Trigonal CsRb2BiF6 from first principles

This crystal was modelled from Rb3SbF6 (R3) by replacing 33.3% of the Rb by Cs in an ordered pattern, then replacing Sb by Bi.

The geometry is from HSE06 (our DFT code, 420 eV cutoff) under symmetry constraints. Values from r2SCAN (our DFT code) and the machine-learned potential SevenNet-0 follow a separate relaxation.

Computing times, on virtual CPUs of a shared AMD EPYC server
Method | k-points | One run
HSE06 (our DFT code) | 5×5×5 | 85 s on 4 CPUs
r2SCAN (our DFT code) | 5×5×5 | 81 s on 1 CPU
revTPSS (VASP) | 5×5×5 | not given
mBEEF (VASP) | 5×5×5 | not given
CAM-B3LYP (our DFT code) | 3×3×3 | 2 min on 1 CPU
HSE06+BSE (VASP) | 4×4×4 | not given
SevenNet-0 | n/a | under 1 s on 1 CPU
One run is the wall time to compute the 10-atom cell from scratch, at fixed geometry with those k-points, plus any analysis of its bands, orbitals and charges, which differs between methods. Semilocal runs correct the energies, forces and stresses of CAM-B3LYP (our DFT code) for a coarse k-mesh, and a single run's time leaves them out. The time of a method with +BSE in its name includes its semilocal bands and screening, but not the run whose gap it borrows.

Spin-orbit coupling is left out of the properties listed below, though the crystal holds Bi.

The crystal is trigonal (R3). Its primitive cell in POSCAR format:
CsRb2BiF6
1.0
3.4421 1.9873 5.7638
-3.4421 1.9873 5.7638
0 -3.9746 5.7638
F Cs Rb Bi
6 1 2 1
Direct
0.0246 0.4554 0.613
0.613 0.0246 0.4554
0.4554 0.613 0.0246
0.8862 0.5702 0.0711
0.0711 0.8862 0.5702
0.5702 0.0711 0.8862
0.9949 0.9949 0.9949
0.2552 0.2552 0.2552
0.4785 0.4785 0.4785
0.7617 0.7617 0.7617

Cs has 6 F at 2.97 to 3.16 Å; Rb has 6 F at 2.80 to 2.88 Å; Bi has 6 F at 2.23 to 2.31 Å.

Band gap (eV): HSE06 gives 6.23, r2SCAN gives 5.33
Formation energy (eV/atom): HSE06 gives −2.699, r2SCAN gives −2.830, SevenNet-0 gives −2.658
Volume per atom (Å³): HSE06 gives 23.66, r2SCAN gives 22.87, SevenNet-0 gives 23.80
Bulk modulus (GPa): SevenNet-0 gives 24
Harmonic-mean electron mass (m_e): r2SCAN gives 1.696
Harmonic-mean hole mass (m_e): r2SCAN gives 3.19

In HSE06 the gap is nearly direct. CAM-B3LYP typically makes a semiconductor's gap 2.5 eV too wide. The hybrid CAM-B3LYP in our DFT code disagrees on the band gap, giving 9.19 eV. Excitons were added by the Bethe-Salpeter equation (HSE06+BSE, in VASP), on PBEsol bands moved rigidly to the gap of HSE06. In tests, such excitons' binding energies lay up to 35% above those of published calculations. The ions are held still. In a polar crystal their screening weakens the real binding, at times severalfold if it is well under 1 eV. The equation's k-mesh and limited bands can put its refractive index 5% off, or 10% near the absorption edge. HSE06's gap is often 1 to 3 eV too narrow in a wide-gap crystal, and about 1 eV in a thin film, which puts the excitons too low by as much, and an index up to 15% too high. In HSE06+BSE, the lowest direct exciton's binding energy is 1.98 eV, the lowest bright exciton's energy is 4.30 eV and the mean refractive index at 589 nm is 1.62. The binding energy counts from the smallest direct gap, and that exciton is bright.

At 0 K, HSE06 finds no imaginary vibration at the zone centre.